Y2SiBr2 (R-3m)

This crystal was derived from Y2CBr2 (R-3m) by replacing C by Si.

Structure relaxed by r2SCAN+D3(BJ) in our DFT code. Also run on that structure: all-electron LDA (FLEUR). Relaxed separately: the hybrid HSE06+D3(BJ) (VASP) and rVV10 (our DFT code).

Computing times, on virtual CPUs of a shared AMD EPYC server
Method | k-points | One run
r2SCAN+D3(BJ) (our DFT code) | 11×11×11 | 64 s on 1 CPU
rVV10 (our DFT code) | 11×11×11 | 39 s on 1 CPU
LDA (FLEUR) | 11×11×11 | not given
HSE06+D3(BJ) (VASP) | 4×4×4 | not given
One run is the wall time to compute the 5-atom cell from scratch, at fixed geometry with those k-points, plus any analysis of its bands, orbitals and charges, which differs between methods. Semilocal runs correct the energies, forces and stresses of HSE06+D3(BJ) (VASP) for a coarse k-mesh, and a single run's time leaves them out.

The formation energy's elemental references include the Br2 molecule. HSE06+D3(BJ) (VASP): In tests on layered crystals, this functional made a layer's own lattice about 1% too small, and put the layers about 3% too close. The HSE06+D3(BJ) k-mesh is coarse, which can put its gap about 0.05 eV off. The density of states is a broadened average over interpolated bands, and can be 20% or more from the value at the Fermi level itself.

data_Y2SiBr2
_symmetry_space_group_name_H-M 'R-3m'
_symmetry_Int_Tables_number 166
_cell_length_a 4.098
_cell_length_b 4.098
_cell_length_c 29.448
_cell_angle_alpha 90
_cell_angle_beta 90
_cell_angle_gamma 120
loop_
_atom_site_label
_atom_site_fract_x
_atom_site_fract_y
_atom_site_fract_z
Si1 0 0 0
Br1 0 0 0.2197
Y1 0 0 0.3873

Property | Method and value
Band gap (eV) | r2SCAN+D3(BJ) gives 0.23, HSE06+D3(BJ) gives 0.41, rVV10 gives 0.08, LDA gives 0.00
Formation energy (eV/atom) | r2SCAN+D3(BJ) gives −1.739, HSE06+D3(BJ) gives −1.729, rVV10 gives −1.561
Volume per atom (Å³) | r2SCAN+D3(BJ) gives 28.55, HSE06+D3(BJ) gives 27.30, rVV10 gives 28.70
Bulk modulus (GPa) | rVV10 gives 30
Density of states at E_F (states/eV per atom) | LDA gives 0.18
Shear modulus (GPa) | rVV10 gives 17
Highest phonon at Γ (cm⁻¹) | r2SCAN+D3(BJ) gives 338, rVV10 gives 323

At 0 K, r2SCAN+D3(BJ) finds no imaginary vibration at the zone centre.